Crystal record: NaAgO (Cmme)

This crystal was modelled from NaAgS (Cmme) by replacing S by O.

Quantum ESPRESSO relaxed the cell in PBEsol, with PseudoDojo 0.4.1 norm-conserving PBEsol pseudopotentials, cutoffs of 80 Ry for the orbitals and 320 Ry for the density, and Gaussian smearing of 0.02 eV. That geometry also served for the hybrid HSE06 (VASP).

Computing times, on virtual CPUs of a shared Intel Xeon server
Method | k-points | One run
PBEsol (Quantum ESPRESSO) | 7×7×6 | 2.7 min on 2 CPUs
r2SCAN (GPAW) | 7×7×6 | not given
TASK (VASP) | 7×7×6 | not given
DD-RSH-CAM (VASP) | 4×4×3 | not given
HSE06 (VASP) | 4×4×3 | not given
One run is the wall time to compute the 6-atom cell from scratch, at fixed geometry with those k-points, plus any analysis of its bands, orbitals and charges, which differs between methods. One run of DD-RSH-CAM (VASP) leaves out the run for its permittivity.

A mobility here is the drift mobility that phonons alone allow, with no impurities, defects or alloy disorder; a Hall mobility can be 0.6 to 2 times that. It is from the Boltzmann equation at the PBEsol geometry, with bands fitted to a separate HSE06 run and spin–orbit coupling added. The phonons and couplings are PBEsol's, as the program for them takes no meta-GGA. The phonons are adjusted to match the speeds of sound and zone-centre vibrations of PBEsol (Quantum ESPRESSO), and PBEsol's permittivity is lowered by a rule tuned to measured ones. In tests with r2SCAN the mobility was 0.7 to 1.2 times the highest measured one for the purest crystals (Si, Ge, GaAs and InP). Across 33 crystals this ratio was typically 1.3, as it was with PBEsol, and between 0.8 and 5 in four cases out of five. A change of under about 10% can be numerical.

The crystal is orthorhombic (Cmme). Its primitive cell in fractional coordinates:
a, b, c = 4.151, 4.151, 5.289 Å; α, β, γ = 90°, 90°, 95.02°
Na 0.75 0.75 0
Na 0.25 0.25 0
O 0.25 0.75 0.2079
O 0.75 0.25 0.7921
Ag 0.5 0 0.5
Ag 0 0.5 0.5

Property | PBEsol | HSE06
Band gap (eV) | 0.91 | 2.10
Formation energy (eV/atom) | −0.766 | n/a
Volume per atom (Å³) | 15.13 | n/a
Electron mobility at 300 K (mean over directions), in cm²/(V s) | 39.8 | n/a

In PBEsol the gap is indirect; the valence edge is mainly O p and Ag d. The hybrid DD-RSH-CAM in the program VASP disagrees on the band gap, giving 2.76 eV. The machine-learned potential MACE-MPA-0 disagrees on the volume per atom, giving 16.30 Å³.

At 0 K, PBEsol finds no imaginary vibration at the zone centre.